Relaxed structures from a DFT study of As on O's site in LiNbO3 (R3c)

They can include metastable forms and reference structures, such as a clean host or a free molecule. Learned potentials proposed many of the starting structures, and made any amorphous part.

A periodic cell (AsLi16Nb16O47, charge +1), relaxed in DD-RSH-CAM:
80
Lattice="-5.1376 -8.8986 0 -10.2753 0 0 -5.1376 -2.9662 -9.2559" pbc="T T T"
Nb -12.83 -10.57 -8.6
Nb -17.942 -10.376 -8.554
Nb -15.399 -6.074 -8.613
Nb -10.257 -5.946 -8.564
O -6.688 -2.987 -7.876
O -14.679 -4.474 -7.799
O -9.274 -10.684 -7.709
O -14.338 -7.281 -7.703
O -9.198 -7.217 -7.702
O -11.886 -6.287 -7.672
O -6.701 -6.169 -7.662
O -9.692 -4.444 -7.666
O -11.793 -2.802 -7.687
O -14.402 -10.65 -7.632
O -17.349 -8.884 -7.627
O -11.938 -9.201 -7.239
Li -9.967 -8.908 -7.163
Li -12.692 -4.529 -7.05
Li -15.353 -8.919 -6.935
Li -7.74 -4.49 -6.946
Nb -4.965 -3.281 -6.395
Nb -7.703 -7.398 -6.219
Nb -10.329 -2.976 -6.235
Nb -12.836 -7.346 -6.148
As -11.557 -10.203 -5.703
O -8.737 -8.646 -5.353
O -11.346 -4.275 -5.364
O -6.092 -4.303 -5.354
O -15.995 -10.353 -5.33
O -13.938 -8.604 -5.323
O -16.374 -7.622 -5.299
O -8.295 -5.876 -5.347
O -13.518 -5.835 -5.345
O -8.744 -3.319 -5.335
O -13.775 -3.151 -5.319
O -11.278 -7.435 -5.19
Li -7.776 -10.345 -4.678
Li -5.146 -5.923 -4.574
Li -10.24 -5.842 -4.622
Li -8.323 -1.674 -4.494
Nb -15.457 -8.817 -3.9
Nb -12.831 -4.445 -3.886
Nb -7.699 -4.443 -3.912
Nb -10.291 -8.796 -3.831
O -7.11 -2.869 -3.095
O -4.179 -1.277 -3.087
O -6.804 -9.086 -3.026
O -14.811 -7.341 -2.994
O -9.582 -7.23 -3.011
O -11.835 -5.689 -2.983
O -6.686 -5.718 -3.014
O -4.189 -4.668 -3.013
O -9.297 -4.634 -2.996
O -12.235 -2.891 -3.038
O -9.309 -1.233 -3.007
O -11.842 -9.019 -2.875
Li -5.144 -2.946 -2.38
Li -12.838 -7.374 -2.292
Li -7.657 -7.378 -2.35
Li -10.261 -2.939 -2.341
Nb -10.187 -5.958 -1.583
Nb -5.124 -5.908 -1.585
Nb -7.702 -1.456 -1.605
Nb -2.552 -1.514 -1.642
O -8.718 -2.778 -0.771
O -11.25 -1.732 -0.76
O -13.447 -8.849 -0.727
O -8.354 -8.849 -0.742
O -11.24 -7.207 -0.707
O -6.153 -7.194 -0.7
O -13.784 -6.147 -0.688
O -10.878 -4.398 -0.723
O -5.766 -4.407 -0.715
O -3.601 -2.762 -0.745
O -6.108 -1.739 -0.688
O -8.614 -6.12 -0.621
Li -15.387 -8.925 -0.108
Li -7.693 -4.343 -0.102
Li -12.853 -4.449 -0.028
Li -5.169 -0.037 -0.021

A periodic cell (AsLi16Nb16O47, net moment 1 μB), relaxed in DD-RSH-CAM:
80
Lattice="-5.1376 -8.8986 0 -10.2753 0 0 -5.1376 -2.9662 -9.2559" pbc="T T T"
Li -7.729 -7.408 -9.255
Li -12.82 -7.439 -9.213
Nb -17.943 -10.393 -8.552
Nb -15.433 -6.054 -8.605
Nb -12.842 -10.442 -8.539
Nb -10.27 -5.922 -8.546
O -14.7 -4.451 -7.82
O -6.698 -2.888 -7.814
O -9.294 -10.68 -7.75
O -12.207 -8.87 -7.709
Li -10.227 -8.949 -7.742
O -14.404 -7.246 -7.681
O -9.251 -7.247 -7.673
O -6.74 -6.161 -7.673
O -9.66 -4.429 -7.659
O -11.807 -2.809 -7.671
O -14.456 -10.633 -7.636
O -17.375 -8.886 -7.617
O -11.88 -6.196 -7.644
Li -12.729 -4.547 -6.987
Li -7.726 -4.48 -6.956
Li -15.378 -8.878 -6.911
Nb -4.983 -3.282 -6.376
Nb -12.792 -7.417 -6.169
Nb -7.756 -7.437 -6.2
Nb -10.313 -2.974 -6.237
As -11.325 -10.23 -5.498
O -13.486 -5.876 -5.373
O -8.317 -5.875 -5.357
O -6.092 -4.354 -5.375
O -8.702 -3.27 -5.352
O -13.73 -3.212 -5.37
O -16.006 -10.365 -5.318
O -13.945 -8.633 -5.341
O -16.376 -7.633 -5.318
O -11.298 -4.279 -5.345
O -8.659 -8.647 -5.201
O -11.263 -7.474 -5.192
Li -15.397 -5.966 -4.648
Li -10.238 -5.882 -4.626
Li -8.29 -1.583 -4.582
Li -2.628 -1.494 -4.63
Nb -15.465 -8.821 -3.91
Nb -12.826 -4.455 -3.902
Nb -7.711 -4.44 -3.918
Nb -10.233 -8.82 -3.73
O -7.1 -2.894 -3.073
O -6.781 -9.096 -3.014
O -14.798 -7.341 -3.019
O -9.565 -7.183 -3.018
O -11.847 -5.719 -2.995
O -6.704 -5.718 -3.012
O -4.192 -4.663 -3.032
O -9.317 -4.602 -3.022
O -12.249 -2.911 -3.042
O -4.136 -1.302 -2.983
O -9.271 -1.23 -3.031
O -11.812 -9.009 -2.82
Li -5.136 -2.949 -2.359
Li -12.84 -7.406 -2.284
Li -7.678 -7.368 -2.294
Li -10.278 -2.918 -2.344
Nb -10.226 -5.937 -1.605
Nb -5.133 -5.912 -1.62
Nb -7.709 -1.489 -1.593
Nb -2.558 -1.481 -1.584
O -8.699 -2.803 -0.762
O -11.213 -1.71 -0.765
O -13.444 -8.868 -0.724
O -8.346 -8.839 -0.744
O -11.263 -7.193 -0.703
O -6.132 -7.193 -0.719
O -13.807 -6.15 -0.673
O -8.653 -6.14 -0.689
O -10.904 -4.375 -0.741
O -5.736 -4.427 -0.685
O -3.566 -2.771 -0.699
O -6.087 -1.751 -0.688
Li -15.391 -8.914 -0.068
Li -5.14 -0.02 -0.007

A periodic cell (AsLi16Nb16O47, charge -1), relaxed in DD-RSH-CAM:
80
Lattice="-5.1376 -8.8986 0 -10.2753 0 0 -5.1376 -2.9662 -9.2559" pbc="T T T"
Li -12.824 -7.469 -9.23
Li -7.702 -7.402 -9.228
Nb -12.888 -10.473 -8.632
Nb -17.907 -10.399 -8.564
Nb -15.409 -6.036 -8.533
Nb -10.27 -5.941 -8.523
O -12.269 -8.809 -7.88
O -9.271 -10.711 -7.807
O -6.706 -2.851 -7.822
O -14.46 -10.621 -7.661
Li -10.214 -9.025 -7.722
O -9.259 -7.28 -7.663
O -6.757 -6.179 -7.659
O -14.759 -4.444 -7.712
O -11.795 -2.816 -7.675
O -17.373 -8.894 -7.605
O -14.407 -7.238 -7.625
O -11.858 -6.222 -7.609
O -9.648 -4.439 -7.65
Li -7.703 -4.491 -6.951
Li -15.372 -8.86 -6.883
Li -12.837 -4.624 -6.932
Nb -5.086 -3.11 -6.34
Nb -12.609 -7.644 -6.198
Nb -7.759 -7.45 -6.181
Nb -10.307 -2.965 -6.235
As -11.309 -10 -5.623
O -8.328 -5.883 -5.352
O -6.15 -4.338 -5.374
O -13.812 -3.175 -5.353
O -16.003 -10.345 -5.335
O -13.944 -8.624 -5.311
O -16.372 -7.627 -5.31
O -13.414 -5.892 -5.309
O -11.302 -4.229 -5.327
O -8.698 -3.247 -5.348
O -8.628 -8.659 -5.164
O -11.192 -7.3 -5.12
Li -15.359 -5.972 -4.788
Li -10.201 -5.803 -4.593
Li -2.591 -1.533 -4.597
Li -8.161 -1.641 -4.49
Nb -12.892 -4.562 -3.984
Nb -15.436 -8.828 -3.908
Nb -7.677 -4.457 -3.932
Nb -10.238 -8.816 -3.699
O -6.761 -9.105 -3.022
O -14.78 -7.355 -3.005
O -9.562 -7.195 -2.998
O -11.863 -5.689 -2.96
O -6.716 -5.731 -3.003
O -4.226 -4.665 -3.037
O -9.328 -4.612 -3.045
O -12.288 -2.898 -3.049
O -7.115 -2.911 -3.047
O -9.266 -1.258 -3.018
O -4.163 -1.304 -2.958
O -11.837 -9.015 -2.812
Li -10.307 -2.949 -2.376
Li -12.835 -7.409 -2.275
Li -7.688 -7.403 -2.311
Li -5.14 -2.962 -2.335
Nb -10.241 -5.904 -1.621
Nb -5.117 -5.913 -1.624
Nb -2.518 -1.569 -1.633
Nb -7.712 -1.505 -1.573
O -8.324 -8.844 -0.774
O -11.201 -1.718 -0.751
O -13.444 -8.88 -0.725
O -11.264 -7.196 -0.714
O -6.115 -7.202 -0.739
O -13.792 -6.145 -0.687
O -8.655 -6.142 -0.738
O -10.885 -4.375 -0.715
O -5.723 -4.416 -0.699
O -8.688 -2.802 -0.701
O -3.554 -2.778 -0.679
O -6.084 -1.759 -0.672
Li -15.387 -8.912 -0.047
Li -5.126 -0.052 -0.049
